Monoclinic Ta2V4RhSb from first principles

This crystal was built from V6RhSb (Pm-3) by replacing 33.3% of the V by Ta in an ordered pattern.

PBEsol: plane-wave DFT (our DFT code), gave the structure
HSE06: hybrid DFT (our DFT code), at the PBEsol geometry
MACE-MPA-0: machine-learned potential, relaxed for itself

Computing times, on virtual CPUs of a shared AMD EPYC server
Method | k-points | One run
PBEsol (our DFT code) | 8×8×8 | 2.1 min on 1 CPU
r2SCAN (VASP) | 8×8×8 | not given
HSE06 (our DFT code) | 8×8×8 | 3.5 min on 8 CPUs
MACE-MPA-0 | n/a | under 1 s on 1 CPU
One run is the wall time to compute the 8-atom cell from scratch, at fixed geometry with those k-points, plus any analysis of its bands, orbitals and charges, which differs between methods.

HSE06 tends to make a metal's bands too wide and its moments too large, so a GGA is often nearer to measurement. The density of states is a broadened average over interpolated bands, and can be 20% or more from the value at the Fermi level itself.

The crystal is monoclinic (Pm). Its primitive cell in extended XYZ format, in Å:
8
Lattice="4.9846 0 0.0011 0 4.9215 0 0.0011 0 4.9314" pbc="T T T"
Ta 1.175 0 2.44
Ta 0.021 2.461 3.783
V 3.715 0 2.437
V 2.518 1.188 4.912
V 2.518 3.734 4.912
V 0.021 2.461 1.267
Rh 4.942 0 0.025
Sb 2.541 2.461 2.418

Property | PBEsol | HSE06 | MACE-MPA-0
Formation energy (eV/atom) | −0.169 | n/a | −0.185
Volume per atom (Å³) | 15.12 | n/a | 15.73
Bulk modulus (GPa) | n/a | n/a | 181
Density of states within 0.4 eV of E_F (states/eV per atom) | 1.22 | 0.83 | n/a

It has no band gap in PBEsol, and the states at the Fermi level are mainly V d. It has none in HSE06 either.

At 0 K, MACE-MPA-0 finds no imaginary vibration in a supercell of 64 atoms. Its PBEsol energy of mixing from V6RhSb and Ta6RhSb in the Pm-3 structure is +28 meV/atom.